Relaxed structures: Ta2MnFeRu4

In Ta2MnFeRu4, every Ta atom was replaced by Ti, V, Zr or Hf. Each began in the structure of Ta2MnFeRu4, and the atoms and the lattice relaxed within its symmetry.

Ta2MnFeRu4 (I4/mmm), spin-polarized, relaxed in r2SCAN (our DFT code):
{"group": "I4/mmm", "cell": {"a": 6.091, "c": 6.303}, "sites": [["Fe", "2a", 0, 0, 0], ["Mn", "2b", 0, 0, 0.5], ["Ru", "8f", 0.25, 0.25, 0.25], ["Ta", "4c", 0, 0.5, 0]]}

Ta2MnFeRu4 (I4/mmm), spin-polarized, relaxed in r2SCAN+rVV10 (our DFT code):
{"group": "I4/mmm", "cell": {"a": 6.071, "c": 6.287}, "sites": [["Fe", "2a", 0, 0, 0], ["Mn", "2b", 0, 0, 0.5], ["Ru", "8f", 0.25, 0.25, 0.25], ["Ta", "4c", 0, 0.5, 0]]}

Ti2MnFeRu4 (I4/mmm), spin-polarized, relaxed in PBEsol (our DFT code):
{"group": "I4/mmm", "cell": {"a": 5.945, "c": 6.057}, "sites": [["Fe", "2a", 0, 0, 0], ["Mn", "2b", 0, 0, 0.5], ["Ru", "8f", 0.25, 0.25, 0.25], ["Ti", "4c", 0, 0.5, 0]]}

Ti2MnFeRu4 (I4/mmm), spin-polarized, relaxed in r2SCAN+rVV10 (our DFT code):
{"group": "I4/mmm", "cell": {"a": 5.995, "c": 6.09}, "sites": [["Fe", "2a", 0, 0, 0], ["Mn", "2b", 0, 0, 0.5], ["Ru", "8f", 0.25, 0.25, 0.25], ["Ti", "4c", 0, 0.5, 0]]}

Ti2MnFeRu4 (I4/mmm), spin-polarized, relaxed in HSE06 (our DFT code):
{"group": "I4/mmm", "cell": {"a": 6.023, "c": 6.103}, "sites": [["Fe", "2a", 0, 0, 0], ["Mn", "2b", 0, 0, 0.5], ["Ru", "8f", 0.25, 0.25, 0.25], ["Ti", "4c", 0, 0.5, 0]]}

V2MnFeRu4 (I4/mmm), spin-polarized, relaxed in PBEsol (our DFT code):
{"group": "I4/mmm", "cell": {"a": 5.811, "c": 6.097}, "sites": [["Fe", "2a", 0, 0, 0], ["Mn", "2b", 0, 0, 0.5], ["Ru", "8f", 0.25, 0.25, 0.25], ["V", "4c", 0, 0.5, 0]]}

V2MnFeRu4 (I4/mmm), spin-polarized, relaxed in r2SCAN+rVV10 (our DFT code):
{"group": "I4/mmm", "cell": {"a": 5.915, "c": 6.036}, "sites": [["Fe", "2a", 0, 0, 0], ["Mn", "2b", 0, 0, 0.5], ["Ru", "8f", 0.25, 0.25, 0.25], ["V", "4c", 0, 0.5, 0]]}

Zr2MnFeRu4 (I4/mmm), spin-polarized, relaxed in PBEsol (our DFT code):
{"group": "I4/mmm", "cell": {"a": 6.108, "c": 6.361}, "sites": [["Fe", "2a", 0, 0, 0], ["Mn", "2b", 0, 0, 0.5], ["Ru", "8f", 0.25, 0.25, 0.25], ["Zr", "4c", 0, 0.5, 0]]}

Zr2MnFeRu4 (I4/mmm), spin-polarized, relaxed in r2SCAN+rVV10 (our DFT code):
{"group": "I4/mmm", "cell": {"a": 6.173, "c": 6.378}, "sites": [["Fe", "2a", 0, 0, 0], ["Mn", "2b", 0, 0, 0.5], ["Ru", "8f", 0.25, 0.25, 0.25], ["Zr", "4c", 0, 0.5, 0]]}

Zr2MnFeRu4 (I4/mmm), spin-polarized, relaxed in HSE06 (our DFT code):
{"group": "I4/mmm", "cell": {"a": 6.202, "c": 6.377}, "sites": [["Fe", "2a", 0, 0, 0], ["Mn", "2b", 0, 0, 0.5], ["Ru", "8f", 0.25, 0.25, 0.25], ["Zr", "4c", 0, 0.5, 0]]}

Hf2MnFeRu4 (I4/mmm), spin-polarized, relaxed in PBEsol (our DFT code):
{"group": "I4/mmm", "cell": {"a": 6.099, "c": 6.317}, "sites": [["Fe", "2a", 0, 0, 0], ["Hf", "4c", 0, 0.5, 0], ["Mn", "2b", 0, 0, 0.5], ["Ru", "8f", 0.25, 0.25, 0.25]]}

Hf2MnFeRu4 (I4/mmm), spin-polarized, relaxed in LDA (VASP):
{"group": "I4/mmm", "cell": {"a": 6.03, "c": 6.267}, "sites": [["Fe", "2a", 0, 0, 0], ["Hf", "4c", 0, 0.5, 0], ["Mn", "2b", 0, 0, 0.5], ["Ru", "8f", 0.25, 0.25, 0.25]]}

Hf2MnFeRu4 (I4/mmm), spin-polarized, relaxed in r2SCAN+rVV10 (our DFT code):
{"group": "I4/mmm", "cell": {"a": 6.152, "c": 6.331}, "sites": [["Fe", "2a", 0, 0, 0], ["Hf", "4c", 0, 0.5, 0], ["Mn", "2b", 0, 0, 0.5], ["Ru", "8f", 0.25, 0.25, 0.25]]}

Hf2MnFeRu4 (I4/mmm), spin-polarized, relaxed in HSE06 (our DFT code):
{"group": "I4/mmm", "cell": {"a": 6.194, "c": 6.346}, "sites": [["Fe", "2a", 0, 0, 0], ["Hf", "4c", 0, 0.5, 0], ["Mn", "2b", 0, 0, 0.5], ["Ru", "8f", 0.25, 0.25, 0.25]]}

Hf2MnFeRu4 (I4/mmm), held on the lattice of Ta2MnFeRu4, spin-polarized, relaxed in r2SCAN (our DFT code):
{"group": "I4/mmm", "cell": {"a": 6.09, "c": 6.303}, "sites": [["Fe", "2a", 0, 0, 0], ["Hf", "4c", 0, 0.5, 0], ["Mn", "2b", 0, 0, 0.5], ["Ru", "8f", 0.25, 0.25, 0.25]]}

Hf2MnFeRu4 (I4/mmm), held on the lattice of Ta2MnFeRu4, spin-polarized, relaxed in PBEsol (our DFT code):
{"group": "I4/mmm", "cell": {"a": 5.986, "c": 6.334}, "sites": [["Fe", "2a", 0, 0, 0], ["Hf", "4c", 0, 0.5, 0], ["Mn", "2b", 0, 0, 0.5], ["Ru", "8f", 0.25, 0.25, 0.25]]}

Hf2MnFeRu4 (I4/mmm), held on the lattice of Ta2MnFeRu4, spin-polarized, relaxed in r2SCAN+rVV10 (our DFT code):
{"group": "I4/mmm", "cell": {"a": 6.072, "c": 6.285}, "sites": [["Fe", "2a", 0, 0, 0], ["Hf", "4c", 0, 0.5, 0], ["Mn", "2b", 0, 0, 0.5], ["Ru", "8f", 0.25, 0.25, 0.25]]}

Hf2MnFeRu4 (I4/mmm), held on the lattice of Ta2MnFeRu4, spin-polarized, relaxed in HSE06 (our DFT code):
{"group": "I4/mmm", "cell": {"a": 6.113, "c": 6.27}, "sites": [["Fe", "2a", 0, 0, 0], ["Hf", "4c", 0, 0.5, 0], ["Mn", "2b", 0, 0, 0.5], ["Ru", "8f", 0.25, 0.25, 0.25]]}
